YRhPt (Imma)

YRhPt was modelled from LaRhPt (Imma) by replacing La by Y.

The geometry is from r2SCAN (our DFT code, 500 eV cutoff) under symmetry constraints. Values from PBEsol (our DFT code) follow a separate relaxation.

Computing times, on virtual CPUs of a shared AMD EPYC server
Method | k-points | One run
r2SCAN (our DFT code) | 10×10×10 | 1.7 min on 1 CPU
PBEsol (our DFT code) | 10×10×10 | 76 s on 1 CPU
r2SCAN-L (VASP) | 10×10×10 | not given
r2SCAN+SOC (our DFT code) | 10×10×10 | 2.4 min on 4 CPUs
HSE06 (our DFT code) | 8×8×8 | 75 s on 8 CPUs
HSE12s (our DFT code) | 8×8×8 | 92 s on 8 CPUs
One run is the wall time to compute the 6-atom cell from scratch, at fixed geometry with those k-points, plus any analysis of its bands, orbitals and charges, which differs between methods.

The plasma energy is the unscreened one, from the bands' slopes on the Fermi surface, which was sampled on a fine grid of its own, and not on the k-mesh. It is not the plasmon's energy, which is shifted by transitions between bands. Among metals that have been measured, Drude fits to optical data mostly come within 10% of such values for simple and noble metals. They are up to about 40% lower for transition metals and their compounds, and lower still for strongly correlated ones. The mean over directions is a root mean square. Spin-orbit coupling can matter with Pt: in tests on metals with 5d elements, it lowered the plasma energy by 5% typically and 17% at most. The resistivity is only the part that phonons cause in a perfect, ordered crystal, by the Boltzmann equation with harmonic phonons and no thermal expansion. In tests, half of 74 compounds measured 1.1 to 2 times r2SCAN's value, or 1.2 to 2.1 times PBEsol's, in part from their defects. A quarter measured more, carbides often several times as much, and a few about a third less than was computed. Spin-orbit coupling is left out, and can matter with Pt: in tests with Ta, W, Re, Ir and Pt, leaving it out put the resistivity 4 to 36% low. The mean over directions is the inverse of the mean conductivity, and is near a polycrystal's value.

Orthorhombic, Imma (No. 74), with a = 5.341 Å, b = 5.359 Å, c = 7.581 Å
Rh 4d (1/4, 1/4, 3/4)
Y 4e (0, 1/4, 0.376)
Pt 4a (0, 0, 0)

Formation energy (eV/atom): r2SCAN gives −1.000, PBEsol gives −0.927
Volume per atom (Å³): r2SCAN gives 18.08, PBEsol gives 17.70
Resistivity from phonons at 300 K (mean over directions), in μΩ cm: r2SCAN gives 37.5, PBEsol gives 36.7
Drude plasma energy (mean over directions), in eV: r2SCAN gives 4.18, PBEsol gives 4.06

It has no band gap in r2SCAN. It has none in HSE06 or HSE12s either.

At 0 K, r2SCAN finds no imaginary vibration in a supercell of 48 atoms.